Relaxed structures: Cs3RbSe2

The Rb and Cs atoms of Cs3RbSe2 were arranged in different patterns on the sites that they share. All patterns used one cell of 12 atoms with 8 of these sites, and the atoms and the lattice relaxed.

Cs3RbSe2 (I-42d), relaxed in PBEsol (VASP):
{"group": "I-42d", "cell": {"a": 8.22, "c": 16.442}, "sites": [["Cs", "4b", 0, 0, 0.5], ["Cs", "8c", 0, 0, 0.252], ["Rb", "4a", 0, 0, 0], ["Se", "8d", 0.2407, 0.75, 0.125]]}

Cs3RbSe2 (I-42d), relaxed in r2SCAN (our DFT code):
{"group": "I-42d", "cell": {"a": 8.349, "c": 16.703}, "sites": [["Cs", "4b", 0, 0, 0.5], ["Cs", "8c", 0, 0, 0.2522], ["Rb", "4a", 0, 0, 0], ["Se", "8d", 0.2395, 0.75, 0.125]]}

Cs3RbSe2 (Fmmm), relaxed in PBEsol (VASP):
{"group": "Fmmm", "cell": {"a": 11.613, "b": 11.649, "c": 16.436}, "sites": [["Cs", "8i", 0, 0, 0.3766], ["Cs", "16j", 0.25, 0.25, 0.1252], ["Rb", "8i", 0, 0, 0.1255], ["Se", "8d", 0.25, 0, 0.25], ["Se", "8h", 0, 0.2408, 0]]}

Cs3RbSe2 (Fmmm), relaxed in r2SCAN (our DFT code):
{"group": "Fmmm", "cell": {"a": 11.791, "b": 11.835, "c": 16.697}, "sites": [["Cs", "8i", 0, 0, 0.3767], ["Cs", "16j", 0.25, 0.25, 0.1252], ["Rb", "8i", 0, 0, 0.1256], ["Se", "8d", 0.25, 0, 0.25], ["Se", "8h", 0, 0.2395, 0]]}

Cs3RbSe2 (Ibam), relaxed in PBEsol (VASP):
{"group": "Ibam", "cell": {"a": 8.218, "b": 16.436, "c": 8.211}, "sites": [["Cs", "4a", 0, 0, 0.25], ["Cs", "8g", 0, 0.2482, 0.25], ["Rb", "4b", 0, 0.5, 0.25], ["Se", "8j", 0.2404, 0.3781, 0]]}

Cs3RbSe2 (Ibam), relaxed in r2SCAN (our DFT code):
{"group": "Ibam", "cell": {"a": 8.346, "b": 16.694, "c": 8.342}, "sites": [["Cs", "4a", 0, 0, 0.25], ["Cs", "8g", 0, 0.2481, 0.25], ["Rb", "4b", 0, 0.5, 0.25], ["Se", "8j", 0.2392, 0.3785, 0]]}
